Relaxed structures: Al3B3N5P

In Al3B3N5P, every P atom was replaced by As or Sb. Each began in the structure of Al3B3N5P, and the atoms and the lattice relaxed within its symmetry.

Al3B3N5P (Amm2), unstable to distortion according to a learned potential, relaxed in rev-vdW-DF2 (VASP):
{"group": "Amm2", "cell": {"a": 6.174, "b": 2.73, "c": 16.278}, "sites": [["Al", "2a", 0, 0, 0.6978], ["Al", "2b", 0.5, 0, 0.101], ["Al", "2b", 0.5, 0, 0.7848], ["B", "2a", 0, 0, 0.349], ["B", "2a", 0, 0, 0.9757], ["B", "2b", 0.5, 0, 0.4441], ["N", "2a", 0, 0, 0.4373], ["N", "2a", 0, 0, 0.8087], ["N", "2b", 0.5, 0, 0.2145], ["N", "2b", 0.5, 0, 0.5323], ["N", "2b", 0.5, 0, 0.8983], ["P", "2a", 0, 0, 0.0899]]}

Al3B3N5P (Amm2), unstable to distortion according to a learned potential, relaxed in LDA (CP2K):
{"group": "Amm2", "cell": {"a": 6.066, "b": 2.701, "c": 16.084}, "sites": [["Al", "2a", 0, 0, 0.6977], ["Al", "2b", 0.5, 0, 0.1009], ["Al", "2b", 0.5, 0, 0.7846], ["B", "2a", 0, 0, 0.3488], ["B", "2a", 0, 0, 0.9759], ["B", "2b", 0.5, 0, 0.4438], ["N", "2a", 0, 0, 0.4375], ["N", "2a", 0, 0, 0.8084], ["N", "2b", 0.5, 0, 0.2146], ["N", "2b", 0.5, 0, 0.5327], ["N", "2b", 0.5, 0, 0.898], ["P", "2a", 0, 0, 0.0903]]}

Al3B3N5As (Amm2), unstable to distortion according to a learned potential, relaxed in rev-vdW-DF2 (VASP):
{"group": "Amm2", "cell": {"a": 6.25, "b": 2.739, "c": 16.539}, "sites": [["Al", "2a", 0, 0, 0.7023], ["Al", "2b", 0.5, 0, 0.1009], ["Al", "2b", 0.5, 0, 0.7849], ["As", "2a", 0, 0, 0.0889], ["B", "2a", 0, 0, 0.3489], ["B", "2a", 0, 0, 0.9713], ["B", "2b", 0.5, 0, 0.4446], ["N", "2a", 0, 0, 0.4355], ["N", "2a", 0, 0, 0.8106], ["N", "2b", 0.5, 0, 0.2147], ["N", "2b", 0.5, 0, 0.5322], ["N", "2b", 0.5, 0, 0.8986]]}

Al3B3N5As (Amm2), unstable to distortion according to a learned potential, relaxed in LDA (CP2K):
{"group": "Amm2", "cell": {"a": 6.14, "b": 2.709, "c": 16.331}, "sites": [["Al", "2a", 0, 0, 0.7024], ["Al", "2b", 0.5, 0, 0.1006], ["Al", "2b", 0.5, 0, 0.7844], ["As", "2a", 0, 0, 0.0894], ["B", "2a", 0, 0, 0.3491], ["B", "2a", 0, 0, 0.9721], ["B", "2b", 0.5, 0, 0.4439], ["N", "2a", 0, 0, 0.4361], ["N", "2a", 0, 0, 0.8106], ["N", "2b", 0.5, 0, 0.2145], ["N", "2b", 0.5, 0, 0.5321], ["N", "2b", 0.5, 0, 0.8979]]}

Al3B3N5Sb (Amm2), unstable to distortion according to a learned potential, relaxed in rev-vdW-DF2 (VASP):
{"group": "Amm2", "cell": {"a": 6.411, "b": 2.755, "c": 17.105}, "sites": [["Al", "2a", 0, 0, 0.2897], ["Al", "2b", 0.5, 0, 0.2146], ["Al", "2b", 0.5, 0, 0.8989], ["B", "2a", 0, 0, 0.0363], ["B", "2a", 0, 0, 0.6519], ["B", "2b", 0.5, 0, 0.5542], ["N", "2a", 0, 0, 0.1868], ["N", "2a", 0, 0, 0.5689], ["N", "2b", 0.5, 0, 0.1], ["N", "2b", 0.5, 0, 0.4677], ["N", "2b", 0.5, 0, 0.7841], ["Sb", "2a", 0, 0, 0.9136]]}

Al3B3N5Sb (Amm2), unstable to distortion according to a learned potential, relaxed in LDA (CP2K):
{"group": "Amm2", "cell": {"a": 6.329, "b": 2.728, "c": 16.852}, "sites": [["Al", "2a", 0, 0, 0.29], ["Al", "2b", 0.5, 0, 0.2151], ["Al", "2b", 0.5, 0, 0.8992], ["B", "2a", 0, 0, 0.0352], ["B", "2a", 0, 0, 0.6518], ["B", "2b", 0.5, 0, 0.555], ["N", "2a", 0, 0, 0.187], ["N", "2a", 0, 0, 0.5682], ["N", "2b", 0.5, 0, 0.1007], ["N", "2b", 0.5, 0, 0.4677], ["N", "2b", 0.5, 0, 0.7843], ["Sb", "2a", 0, 0, 0.9127]]}
